Hexagonal W5Mo2C7 from first principles

The starting structure is that of WC (P-6m2), with 2/7 of the W replaced by Mo in one ordered arrangement.

Method
VASP relaxed the cell in r2SCAN, with PBE PAW potentials (C, Mo_sv, W_sv), a 520 eV cutoff, Gaussian smearing of 0.1 eV. That geometry also served for the hybrid HSE06 (VASP). A copy was also relaxed with the machine-learned potential PET-OMAD-S and LDA (GPAW).

Computing times, on virtual CPUs of a shared Intel Xeon server
Method | k-points | One run
r2SCAN (VASP) | 13×13×2 | not given
LDA (GPAW) | 13×13×2 | 1.7 min on 6 CPUs
rMGGAC (VASP) | 13×13×2 | not given
rSCAN (Quantum ESPRESSO) | 13×13×2 | not given
HSE06 (VASP) | 12×12×2 | not given
PET-OMAD-S | n/a | under 1 s on 1 CPU
PBEsol+DMFT (w2dynamics) | 16×16×2 | not given
One run is the wall time to compute the 14-atom cell from scratch, at fixed geometry with those k-points, plus any analysis of its bands, orbitals and charges, which differs between methods. HSE06 (VASP) takes its exact exchange from every second k-point along each axis. DMFT's k-points and times are for primitive cells, which can have fewer atoms, and one run covers its bands and all the iterations of its loop.

The formation energy's elemental references include diamond-cubic C. HSE06 tends to make a metal's bands too wide and its moments too large, so a GGA is often nearer to measurement. The density of states is a broadened average over interpolated bands, and can be 20% or more from the value at the Fermi level itself.

Structure
The crystal is hexagonal (P-6m2). Its primitive cell in fractional coordinates:
a, b, c = 2.916, 2.916, 19.845 Å; α, β, γ = 90°, 90°, 120°
C 0.6667 0.3333 0.7853
C 0.6667 0.3333 0.9284
C 0.6667 0.3333 0.0716
C 0.6667 0.3333 0.2147
C 0.6667 0.3333 0.3576
C 0.6667 0.3333 0.5
C 0.6667 0.3333 0.6424
Mo 0 0 0.429
Mo 0 0 0.571
W 0 0 0.7137
W 0 0 0.8568
W 0 0 0
W 0 0 0.1432
W 0 0 0.2863

Properties
Formation energy (eV/atom): r2SCAN gives −0.215, PET-OMAD-S gives −0.233, LDA gives −0.265
Bulk modulus (GPa): PET-OMAD-S gives 355
Density of states within 0.4 eV of E_F (states/eV per atom): r2SCAN gives 0.17, HSE06 gives 0.12, LDA gives 0.18

Stability
At 0 K, PET-OMAD-S finds no imaginary vibration in a supercell of 56 atoms.